Trigonal IrCu2Te6 from first principles

This crystal was derived from PtCu2Te6 (P-31m) by replacing Pt by Ir.

Method
The geometry is from r2SCAN (VASP, 500 eV cutoff) under symmetry constraints. Values from PBEsol (VASP) and the machine-learned potential SevenNet-0 follow a separate relaxation.

Computing times, on virtual CPUs of a shared Intel Xeon server
Method | k-points | One run
r2SCAN (VASP) | 6×6×7 | not given
r2SCAN (GPAW) | 6×6×7 | 3.3 min on 8 CPUs
PBEsol (VASP) | 6×6×7 | not given
r2SCAN-L (VASP) | 6×6×7 | not given
SevenNet-0 | n/a | under 1 s on 1 CPU
PBEsol+DMFT (w2dynamics) | 6×6×6 | not given
One run is the wall time to compute the 9-atom cell from scratch, at fixed geometry with those k-points, plus any analysis of its bands, orbitals and charges, which differs between methods. DMFT's k-points and times are for primitive cells, which can have fewer atoms, and one run covers its bands and all the iterations of its loop.

A machine-learned potential finds that this structure, once disturbed, distorts and gains at least 8 meV per atom. The density of states is a broadened average over interpolated bands, and can be 20% or more from the value at the Fermi level itself.

Properties
Formation energy (eV/atom): r2SCAN gives −0.115, PBEsol gives −0.118, SevenNet-0 gives −0.154
Volume per atom (Å³): r2SCAN gives 24.16, PBEsol gives 23.19, SevenNet-0 gives 24.36
Density of states at E_F (states/eV per atom): r2SCAN gives 0.57, PBEsol gives 0.59

It has no band gap in r2SCAN. Dynamical mean-field theory (PBEsol+DMFT in w2dynamics; U = 9.4 eV and J = 0.98 eV on Cu d; a static U of 2 eV on Te p) describes the paramagnet at 600 K. Such results depend on U and J, and some true Mott insulators stay metals. The paramagnet is a Fermi liquid. It has a mass enhancement of 1.0 and no large unscreened d moment.

Stability
At 0 K, SevenNet-0 finds a vibration that is very soft or unstable.

Structure
The crystal is trigonal (P-31m). Its primitive cell in POSCAR format:
IrCu2Te6
1.0
6.9308 0 0
-3.4654 6.0022 0
0 0 5.227
Cu Te Ir
2 6 1
Direct
0.3333 0.6667 0
0.6667 0.3333 0
0.3246 0 0.2652
0.6754 0 0.7348
0 0.3246 0.2652
0 0.6754 0.7348
0.6754 0.6754 0.2652
0.3246 0.3246 0.7348
0 0 0